Relaxed structures: GeSb2Se2Te2

In a sheet of GeSb2Se2Te2, a fraction x of the Ge atoms was replaced by Sn. Every composition used one cell of 21 atoms with 3 of these sites, and the atoms and the in-plane lattice relaxed.

A sheet of GeSb2Se2Te2, relaxed in PBE (VASP):
21
Lattice="6.2178 -3.5898 0 0 7.1797 0 0 0 23.8732" pbc="T T F"
Se 0 0 6.422
Se 4.145 0 6.422
Se 2.073 3.59 6.422
Ge 4.145 -2.393 7.615
Ge 2.073 1.197 7.615
Ge 0 4.786 7.615
Te 2.073 -1.197 9.935
Te 0 2.393 9.935
Te 4.145 2.393 9.935
Sb 0 0 11.744
Sb 4.145 0 11.744
Sb 2.073 3.59 11.744
Te 4.145 -2.393 13.837
Te 2.073 1.197 13.837
Te 0 4.786 13.837
Sb 2.073 -1.197 15.919
Sb 0 2.393 15.919
Sb 4.145 2.393 15.919
Se 0 0 17.41
Se 4.145 0 17.41
Se 2.073 3.59 17.41

A sheet of SnGe2Sb6Se6Te6, relaxed in PBE (VASP):
21
Lattice="6.2569 -3.6124 0 0 7.2248 0 0 0 24.0353" pbc="T T F"
Se 4.321 -0.087 6.414
Se 6.107 3.526 6.414
Se 2.086 3.786 6.414
Sn 2.086 1.204 7.636
Ge 4.171 -2.408 7.674
Ge 0 4.817 7.674
Te 6.248 -1.199 10.076
Te 4.18 2.414 10.076
Te 2.086 6.01 10.076
Sb 0.006 0.003 11.876
Sb 4.165 0.003 11.876
Sb 2.086 3.606 11.876
Te 4.171 -2.408 13.95
Te 2.086 1.204 13.959
Te 0 4.817 13.95
Sb 2.086 -1.204 16.024
Sb 0 2.408 16.024
Sb 4.171 2.408 16.024
Se 0.003 0.001 17.5
Se 4.169 0.001 17.5
Se 2.086 3.609 17.5

A sheet of Sn2GeSb6Se6Te6, relaxed in PBE (VASP):
21
Lattice="6.2936 -3.6336 0 0 7.2672 0 0 0 24.0956" pbc="T T F"
Se 4.325 0.075 6.335
Se 1.968 3.708 6.335
Se 0 7.117 6.335
Ge 0 4.845 7.646
Sn 4.196 -2.422 7.652
Sn 2.098 1.211 7.652
Te 0 2.434 10.159
Te 4.205 2.417 10.159
Te 2.088 6.05 10.159
Sb 0 0.004 11.95
Sb 4.192 -0.002 11.95
Sb 2.102 3.631 11.95
Te 4.196 -2.422 14.016
Te 2.098 1.211 14.016
Te 0 4.845 14.001
Sb 2.101 -1.209 16.073
Sb 0 2.419 16.073
Sb 4.193 2.424 16.073
Se 0 0.004 17.533
Se 4.192 -0.002 17.533
Se 2.101 3.632 17.533

A sheet of SnSb2Se2Te2, relaxed in PBE (VASP):
21
Lattice="6.3298 -3.6545 0 0 7.3091 0 0 0 24.1559" pbc="T T F"
Se 0 0 6.266
Se 4.22 0 6.266
Se 2.11 3.655 6.266
Sn 4.22 -2.436 7.651
Sn 2.11 1.218 7.651
Sn 0 4.873 7.651
Te 2.11 -1.218 10.236
Te 0 2.436 10.236
Te 4.22 2.436 10.236
Sb 0 0 12.02
Sb 4.22 0 12.02
Sb 2.11 3.655 12.02
Te 4.22 -2.436 14.065
Te 2.11 1.218 14.065
Te 0 4.873 14.065
Sb 2.11 -1.218 16.118
Sb 0 2.436 16.118
Sb 4.22 2.436 16.118
Se 0 0 17.563
Se 4.22 0 17.563
Se 2.11 3.655 17.563
